Relaxed structures: Ti2PtAl3

In Ti2PtAl3, every Ti atom was replaced by Zr, Nb or Ta. Each began in the structure of Ti2PtAl3, and the atoms and the lattice relaxed within its symmetry.

Ti2PtAl3 (P3m1), relaxed in BLYP (VASP):
{"group": "P3m1", "cell": {"a": 3.008, "c": 13.177}, "sites": [["Al", "1a", 0, 0, 0.515], ["Al", "1a", 0, 0, 0.9922], ["Al", "1c", "2/3", "1/3", 0.8199], ["Pt", "1b", "1/3", "2/3", 0.6682], ["Ti", "1b", "1/3", "2/3", 0.1686], ["Ti", "1c", "2/3", "1/3", 0.3362]]}

Ti2PtAl3 (P3m1), relaxed in r2SCAN-L (VASP):
{"group": "P3m1", "cell": {"a": 2.921, "c": 13.107}, "sites": [["Al", "1a", 0, 0, 0.5137], ["Al", "1a", 0, 0, 0.9917], ["Al", "1c", "2/3", "1/3", 0.8219], ["Pt", "1b", "1/3", "2/3", 0.6692], ["Ti", "1b", "1/3", "2/3", 0.1668], ["Ti", "1c", "2/3", "1/3", 0.3367]]}

Ti2PtAl3 (P3m1), relaxed in r2SCAN+SOC (our DFT code):
{"group": "P3m1", "cell": {"a": 2.921, "c": 13.121}, "sites": [["Al", "1a", 0, 0, 0.5149], ["Al", "1a", 0, 0, 0.9918], ["Al", "1c", "2/3", "1/3", 0.8202], ["Pt", "1b", "1/3", "2/3", 0.6691], ["Ti", "1b", "1/3", "2/3", 0.1674], ["Ti", "1c", "2/3", "1/3", 0.3366]]}

Zr2PtAl3 (P3m1), relaxed in PBEsol (our DFT code):
{"group": "P3m1", "cell": {"a": 2.962, "c": 14.025}, "sites": [["Al", "1a", 0, 0, 0.5322], ["Al", "1a", 0, 0, 0.975], ["Al", "1c", "2/3", "1/3", 0.8142], ["Pt", "1b", "1/3", "2/3", 0.6745], ["Zr", "1b", "1/3", "2/3", 0.1496], ["Zr", "1c", "2/3", "1/3", 0.3546]]}

Zr2PtAl3 (P3m1), relaxed in BLYP (VASP):
{"group": "P3m1", "cell": {"a": 3.111, "c": 13.954}, "sites": [["Al", "1a", 0, 0, 0.534], ["Al", "1a", 0, 0, 0.9737], ["Al", "1c", "2/3", "1/3", 0.8131], ["Pt", "1b", "1/3", "2/3", 0.6742], ["Zr", "1b", "1/3", "2/3", 0.1507], ["Zr", "1c", "2/3", "1/3", 0.3543]]}

Zr2PtAl3 (P3m1), relaxed in r2SCAN-L (VASP):
{"group": "P3m1", "cell": {"a": 2.999, "c": 14.001}, "sites": [["Al", "1a", 0, 0, 0.533], ["Al", "1a", 0, 0, 0.9731], ["Al", "1c", "2/3", "1/3", 0.815], ["Pt", "1b", "1/3", "2/3", 0.6753], ["Zr", "1b", "1/3", "2/3", 0.1485], ["Zr", "1c", "2/3", "1/3", 0.3551]]}

Zr2PtAl3 (P3m1), relaxed in r2SCAN+SOC (our DFT code):
{"group": "P3m1", "cell": {"a": 2.984, "c": 14.079}, "sites": [["Al", "1a", 0, 0, 0.5338], ["Al", "1a", 0, 0, 0.9734], ["Al", "1c", "2/3", "1/3", 0.8136], ["Pt", "1b", "1/3", "2/3", 0.6752], ["Zr", "1b", "1/3", "2/3", 0.1486], ["Zr", "1c", "2/3", "1/3", 0.3555]]}

Nb2PtAl3 (P3m1), unstable to distortion according to a learned potential, relaxed in PBEsol (our DFT code):
{"group": "P3m1", "cell": {"a": 2.883, "c": 13.534}, "sites": [["Al", "1a", 0, 0, 0.5195], ["Al", "1a", 0, 0, 0.987], ["Al", "1c", "2/3", "1/3", 0.8191], ["Nb", "1b", "1/3", "2/3", 0.1565], ["Nb", "1c", "2/3", "1/3", 0.3465], ["Pt", "1b", "1/3", "2/3", 0.6714]]}

Nb2PtAl3 (P3m1), unstable to distortion according to a learned potential, relaxed in BLYP (VASP):
{"group": "P3m1", "cell": {"a": 2.971, "c": 13.694}, "sites": [["Al", "1a", 0, 0, 0.5207], ["Al", "1a", 0, 0, 0.9858], ["Al", "1c", "2/3", "1/3", 0.8187], ["Nb", "1b", "1/3", "2/3", 0.1554], ["Nb", "1c", "2/3", "1/3", 0.3476], ["Pt", "1b", "1/3", "2/3", 0.6718]]}

Nb2PtAl3 (P3m1), unstable to distortion according to a learned potential, relaxed in r2SCAN-L (VASP):
{"group": "P3m1", "cell": {"a": 2.901, "c": 13.561}, "sites": [["Al", "1a", 0, 0, 0.5201], ["Al", "1a", 0, 0, 0.9855], ["Al", "1c", "2/3", "1/3", 0.8202], ["Nb", "1b", "1/3", "2/3", 0.1551], ["Nb", "1c", "2/3", "1/3", 0.347], ["Pt", "1b", "1/3", "2/3", 0.6722]]}

Nb2PtAl3 (P3m1), unstable to distortion according to a learned potential, relaxed in r2SCAN+SOC (our DFT code):
{"group": "P3m1", "cell": {"a": 2.897, "c": 13.577}, "sites": [["Al", "1a", 0, 0, 0.5208], ["Al", "1a", 0, 0, 0.9856], ["Al", "1c", "2/3", "1/3", 0.8187], ["Nb", "1b", "1/3", "2/3", 0.1556], ["Nb", "1c", "2/3", "1/3", 0.3474], ["Pt", "1b", "1/3", "2/3", 0.672]]}

Ta2PtAl3 (P3m1), unstable to distortion according to a learned potential, relaxed in PBEsol (our DFT code):
{"group": "P3m1", "cell": {"a": 2.89, "c": 13.483}, "sites": [["Al", "1a", 0, 0, 0.5191], ["Al", "1a", 0, 0, 0.9878], ["Al", "1c", "2/3", "1/3", 0.8189], ["Pt", "1b", "1/3", "2/3", 0.671], ["Ta", "1b", "1/3", "2/3", 0.1575], ["Ta", "1c", "2/3", "1/3", 0.3457]]}

Ta2PtAl3 (P3m1), unstable to distortion according to a learned potential, relaxed in BLYP (VASP):
{"group": "P3m1", "cell": {"a": 2.977, "c": 13.64}, "sites": [["Al", "1a", 0, 0, 0.5203], ["Al", "1a", 0, 0, 0.9867], ["Al", "1c", "2/3", "1/3", 0.8185], ["Pt", "1b", "1/3", "2/3", 0.6714], ["Ta", "1b", "1/3", "2/3", 0.1565], ["Ta", "1c", "2/3", "1/3", 0.3467]]}

Ta2PtAl3 (P3m1), unstable to distortion according to a learned potential, relaxed in r2SCAN-L (VASP):
{"group": "P3m1", "cell": {"a": 2.91, "c": 13.488}, "sites": [["Al", "1a", 0, 0, 0.5196], ["Al", "1a", 0, 0, 0.9862], ["Al", "1c", "2/3", "1/3", 0.82], ["Pt", "1b", "1/3", "2/3", 0.6718], ["Ta", "1b", "1/3", "2/3", 0.1562], ["Ta", "1c", "2/3", "1/3", 0.3461]]}

Ta2PtAl3 (P3m1), unstable to distortion according to a learned potential, relaxed in r2SCAN+SOC (our DFT code):
{"group": "P3m1", "cell": {"a": 2.903, "c": 13.49}, "sites": [["Al", "1a", 0, 0, 0.5196], ["Al", "1a", 0, 0, 0.9872], ["Al", "1c", "2/3", "1/3", 0.8187], ["Pt", "1b", "1/3", "2/3", 0.6713], ["Ta", "1b", "1/3", "2/3", 0.157], ["Ta", "1c", "2/3", "1/3", 0.3461]]}

Ta2PtAl3 (P3m1), unstable to distortion according to a learned potential, relaxed in HSE06 (our DFT code):
{"group": "P3m1", "cell": {"a": 2.916, "c": 13.457}, "sites": [["Al", "1a", 0, 0, 0.5203], ["Al", "1a", 0, 0, 0.9876], ["Al", "1c", "2/3", "1/3", 0.8177], ["Pt", "1b", "1/3", "2/3", 0.6709], ["Ta", "1b", "1/3", "2/3", 0.1571], ["Ta", "1c", "2/3", "1/3", 0.3464]]}

Zr2PtAl3 (P3m1), held on the lattice of Ti2PtAl3, relaxed in r2SCAN (our DFT code):
{"group": "P3m1", "cell": {"a": 2.923, "c": 13.121}, "sites": [["Al", "1a", 0, 0, 0.5287], ["Al", "1a", 0, 0, 0.9756], ["Al", "1c", "2/3", "1/3", 0.8186], ["Pt", "1b", "1/3", "2/3", 0.6747], ["Zr", "1b", "1/3", "2/3", 0.1504], ["Zr", "1c", "2/3", "1/3", 0.352]]}

Zr2PtAl3 (P3m1), held on the lattice of Ti2PtAl3, relaxed in PBEsol (our DFT code):
{"group": "P3m1", "cell": {"a": 2.908, "c": 13.082}, "sites": [["Al", "1a", 0, 0, 0.5275], ["Al", "1a", 0, 0, 0.9769], ["Al", "1c", "2/3", "1/3", 0.819], ["Pt", "1b", "1/3", "2/3", 0.6742], ["Zr", "1b", "1/3", "2/3", 0.1512], ["Zr", "1c", "2/3", "1/3", 0.3513]]}

Zr2PtAl3 (P3m1), held on the lattice of Ti2PtAl3, relaxed in BLYP (VASP):
{"group": "P3m1", "cell": {"a": 3.009, "c": 13.177}, "sites": [["Al", "1a", 0, 0, 0.5284], ["Al", "1a", 0, 0, 0.9761], ["Al", "1c", "2/3", "1/3", 0.8187], ["Pt", "1b", "1/3", "2/3", 0.6741], ["Zr", "1b", "1/3", "2/3", 0.153], ["Zr", "1c", "2/3", "1/3", 0.3498]]}

Zr2PtAl3 (P3m1), held on the lattice of Ti2PtAl3, relaxed in r2SCAN-L (VASP):
{"group": "P3m1", "cell": {"a": 2.921, "c": 13.106}, "sites": [["Al", "1a", 0, 0, 0.528], ["Al", "1a", 0, 0, 0.9753], ["Al", "1c", "2/3", "1/3", 0.8197], ["Pt", "1b", "1/3", "2/3", 0.6749], ["Zr", "1b", "1/3", "2/3", 0.15], ["Zr", "1c", "2/3", "1/3", 0.352]]}

Zr2PtAl3 (P3m1), held on the lattice of Ti2PtAl3, relaxed in r2SCAN+SOC (our DFT code):
{"group": "P3m1", "cell": {"a": 2.921, "c": 13.12}, "sites": [["Al", "1a", 0, 0, 0.5288], ["Al", "1a", 0, 0, 0.9756], ["Al", "1c", "2/3", "1/3", 0.8185], ["Pt", "1b", "1/3", "2/3", 0.6747], ["Zr", "1b", "1/3", "2/3", 0.1504], ["Zr", "1c", "2/3", "1/3", 0.3521]]}
